Relaxed structures: Cd3SeTe2

In Cd3SeTe2, every Cd atom was replaced by Mg, Zn or Hg. Each began in the structure of Cd3SeTe2, and the atoms and the lattice relaxed within its symmetry.

Cd3SeTe2 (I-4m2), relaxed in LDA (SIESTA):
{"group": "I-4m2", "cell": {"a": 4.47, "c": 18.735}, "sites": [["Cd", "2b", 0, 0, 0.5], ["Cd", "4e", 0, 0, 0.1747], ["Se", "2d", 0, 0.5, 0.75], ["Te", "4f", 0, 0.5, 0.0875]]}

Mg3SeTe2 (I-4m2), relaxed in LDA (SIESTA):
{"group": "I-4m2", "cell": {"a": 4.438, "c": 18.558}, "sites": [["Mg", "2b", 0, 0, 0.5], ["Mg", "4e", 0, 0, 0.1765], ["Se", "2d", 0, 0.5, 0.75], ["Te", "4f", 0, 0.5, 0.0885]]}

Zn3SeTe2 (I-4m2), relaxed in r2SCAN (GPAW):
{"group": "I-4m2", "cell": {"a": 4.222, "c": 17.744}, "sites": [["Se", "2d", 0, 0.5, 0.75], ["Te", "4f", 0, 0.5, 0.0874], ["Zn", "2b", 0, 0, 0.5], ["Zn", "4e", 0, 0, 0.1746]]}

Zn3SeTe2 (I-4m2), relaxed in LDA (SIESTA):
{"group": "I-4m2", "cell": {"a": 4.202, "c": 17.604}, "sites": [["Se", "2d", 0, 0.5, 0.75], ["Te", "4f", 0, 0.5, 0.0878], ["Zn", "2b", 0, 0, 0.5], ["Zn", "4e", 0, 0, 0.1754]]}

Hg3SeTe2 (I-4m2), relaxed in LDA (SIESTA):
{"group": "I-4m2", "cell": {"a": 4.513, "c": 18.779}, "sites": [["Hg", "2b", 0, 0, 0.5], ["Hg", "4e", 0, 0, 0.1741], ["Se", "2d", 0, 0.5, 0.75], ["Te", "4f", 0, 0.5, 0.0873]]}

Hg3SeTe2 (I-4m2), held on the lattice of Cd3SeTe2, relaxed in PBEsol (VASP):
{"group": "I-4m2", "cell": {"a": 4.513, "c": 18.945}, "sites": [["Hg", "2b", 0, 0, 0.5], ["Hg", "4e", 0, 0, 0.1737], ["Se", "2d", 0, 0.5, 0.75], ["Te", "4f", 0, 0.5, 0.087]]}

Hg3SeTe2 (I-4m2), held on the lattice of Cd3SeTe2, relaxed in LDA (SIESTA):
{"group": "I-4m2", "cell": {"a": 4.47, "c": 18.734}, "sites": [["Hg", "2b", 0, 0, 0.5], ["Hg", "4e", 0, 0, 0.1742], ["Se", "2d", 0, 0.5, 0.75], ["Te", "4f", 0, 0.5, 0.0873]]}
